Relaxed structures: WMoCu2Al8

One point defect at a time was put into WMoCu2Al8: Mo-on-Cu antisite (next to 9 Al and 3 W); Cu vacancy (next to 9 Al and 3 Mo); B interstitial. The perfect cell has 36 atoms. Its lattice was held, and the atoms relaxed.

WMoCu2Al8 (P312), relaxed in r2SCAN:
{"group": "P312", "cell": {"a": 4.887, "c": 8.509}, "sites": [["Al", "1b", 0, 0, 0.5], ["Al", "1c", "1/3", "2/3", 0], ["Al", "6l", 0.339, 0.007, 0.7497], ["Cu", "1a", 0, 0, 0], ["Cu", "1f", "2/3", "1/3", 0.5], ["Mo", "1d", "1/3", "2/3", 0.5], ["W", "1e", "2/3", "1/3", 0]]}

WMoCu2Al8 (P312), relaxed in PBEsol:
{"group": "P312", "cell": {"a": 4.89, "c": 8.485}, "sites": [["Al", "1b", 0, 0, 0.5], ["Al", "1c", "1/3", "2/3", 0], ["Al", "6l", 0.34, 0.0073, 0.7494], ["Cu", "1a", 0, 0, 0], ["Cu", "1f", "2/3", "1/3", 0.5], ["Mo", "1d", "1/3", "2/3", 0.5], ["W", "1e", "2/3", "1/3", 0]]}

A neutral Mo-on-Cu antisite (next to 9 Al and 3 W) in WMoCu2Al8 (P312), 36-atom cell, relaxed in r2SCAN:
{"group": "R32", "cell": {"a": 8.465, "c": 25.528}, "sites": [["Al", "3b", 0, 0, 0.5], ["Al", "6c", 0, 0, 0.1684], ["Al", "9d", 0, 0.6581, 0], ["Al", "18f", 0.1035, 0.2222, 0.2501], ["Al", "18f", 0.1071, 0.2226, 0.5826], ["Al", "18f", 0.1079, 0.5541, 0.5802], ["Cu", "6c", 0, 0, 0.3333], ["Cu", "9e", 0, 0.3335, 0.5], ["Mo", "3a", 0, 0, 0], ["Mo", "9e", 0, 0.6697, 0.5], ["W", "9d", 0, 0.3172, 0]]}

A neutral Mo-on-Cu antisite (next to 9 Al and 3 W) in WMoCu2Al8 (P312), 36-atom cell, relaxed in PBEsol:
{"group": "R32", "cell": {"a": 8.471, "c": 25.454}, "sites": [["Al", "3b", 0, 0, 0.5], ["Al", "6c", 0, 0, 0.1685], ["Al", "9d", 0, 0.6589, 0], ["Al", "18f", 0.1039, 0.2229, 0.2501], ["Al", "18f", 0.1075, 0.2231, 0.5826], ["Al", "18f", 0.1078, 0.5538, 0.5801], ["Cu", "6c", 0, 0, 0.3334], ["Cu", "9e", 0, 0.3331, 0.5], ["Mo", "3a", 0, 0, 0], ["Mo", "9e", 0, 0.6696, 0.5], ["W", "9d", 0, 0.3176, 0]]}

A neutral Cu vacancy (next to 9 Al and 3 Mo) in WMoCu2Al8 (P312), 36-atom cell, relaxed in r2SCAN:
{"group": "R32", "cell": {"a": 8.465, "c": 25.528}, "sites": [["Al", "9d", 0, 0.6756, 0], ["Al", "9e", 0, 0.3343, 0.5], ["Al", "18f", 0.1047, 0.8865, 0.4171], ["Al", "18f", 0.1048, 0.2186, 0.0825], ["Al", "18f", 0.1067, 0.8888, 0.7499], ["Cu", "6c", 0, 0, 0.3338], ["Cu", "9e", 0, 0.6676, 0.5], ["Mo", "9d", 0, 0.346, 0], ["W", "3b", 0, 0, 0.5], ["W", "6c", 0, 0, 0.1658]]}

A neutral Cu vacancy (next to 9 Al and 3 Mo) in WMoCu2Al8 (P312), 36-atom cell, relaxed in PBEsol:
{"group": "R32", "cell": {"a": 8.471, "c": 25.454}, "sites": [["Al", "9d", 0, 0.6772, 0], ["Al", "9e", 0, 0.3342, 0.5], ["Al", "18f", 0.1024, 0.2174, 0.0821], ["Al", "18f", 0.1039, 0.8862, 0.4171], ["Al", "18f", 0.1064, 0.8892, 0.7498], ["Cu", "6c", 0, 0, 0.3338], ["Cu", "9e", 0, 0.6677, 0.5], ["Mo", "9d", 0, 0.3479, 0], ["W", "3b", 0, 0, 0.5], ["W", "6c", 0, 0, 0.1657]]}

A neutral B interstitial in WMoCu2Al8 (P312), 36-atom cell, relaxed in r2SCAN:
37
Lattice="-7.331 4.2325 0 0 8.4651 0 2.4437 -4.2325 -8.5095" pbc="T T T"
Al -0.05 -2.754 -8.506
Cu 0.026 -0.013 -8.474
Al 2.416 1.41 -8.497
W -4.855 2.707 -8.47
W -0.026 2.907 -8.476
Cu -2.506 4.336 -8.466
W -2.64 -1.162 -8.444
B -3.915 0.818 -7.859
Al 1.64 -2.831 -6.358
Al -0.843 -1.398 -6.379
Al -3.237 2.773 -6.377
Al 1.664 2.897 -6.407
Al -0.815 4.228 -6.355
Al -3.259 5.71 -6.365
Al 1.686 -0.08 -6.341
Al -0.654 1.48 -6.29
Al -3.106 -0.05 -6.073
Cu -4.878 2.815 -4.263
Al -2.508 4.297 -4.253
Mo -4.952 5.713 -4.265
Al -0.014 -0.045 -4.241
Mo -2.405 1.532 -4.194
Cu 0.017 2.866 -4.207
Mo -0.032 5.62 -4.236
Cu -2.431 7.001 -4.185
Al -4.928 8.546 -4.212
Al -4.112 4.176 -2.183
Al -4.057 7.117 -2.157
Al -1.765 8.473 -2.227
Al -6.499 11.233 -2.198
Al -1.563 2.887 -2.107
Al -6.514 5.595 -2.101
Al -1.686 5.694 -2.096
Al -6.516 8.403 -2.093
Al -4.136 9.943 -2.065
Cu -0.276 8.274 -0.418
Al -4.533 5.721 -0.047

A neutral B interstitial in WMoCu2Al8 (P312), 36-atom cell, relaxed in PBEsol:
37
Lattice="-7.3357 4.2353 0 0 8.4705 0 2.4452 -4.2353 -8.4846" pbc="T T T"
Al -0.032 -2.768 -8.479
Al 2.414 1.414 -8.471
W -0.025 2.906 -8.452
W -2.643 -1.162 -8.421
Cu 0.026 -0.019 -8.447
W -4.858 2.71 -8.445
Cu -2.506 4.335 -8.438
B -3.916 0.816 -7.843
Al -0.847 -1.403 -6.363
Al -3.241 2.774 -6.357
Al 1.661 2.905 -6.387
Al 1.643 -2.825 -6.332
Al 1.689 -0.075 -6.321
Al -0.659 1.491 -6.266
Al -0.813 4.235 -6.339
Al -3.267 5.72 -6.347
Al -3.102 -0.044 -6.054
Cu -4.881 2.813 -4.252
Mo -4.956 5.716 -4.252
Al -0.015 -0.044 -4.229
Mo -2.41 1.539 -4.181
Cu 0.013 2.874 -4.193
Al -2.506 4.298 -4.242
Mo -0.034 5.626 -4.226
Cu -2.435 6.996 -4.175
Al -4.933 8.549 -4.197
Al -4.12 4.178 -2.182
Al -1.775 8.474 -2.227
Al -6.499 11.236 -2.197
Al -1.563 2.884 -2.099
Al -6.516 5.605 -2.095
Al -1.684 5.698 -2.091
Al -4.062 7.116 -2.15
Al -6.526 8.411 -2.086
Al -4.134 9.954 -2.052
Cu -0.274 8.278 -0.424
Al -4.528 5.717 -0.044
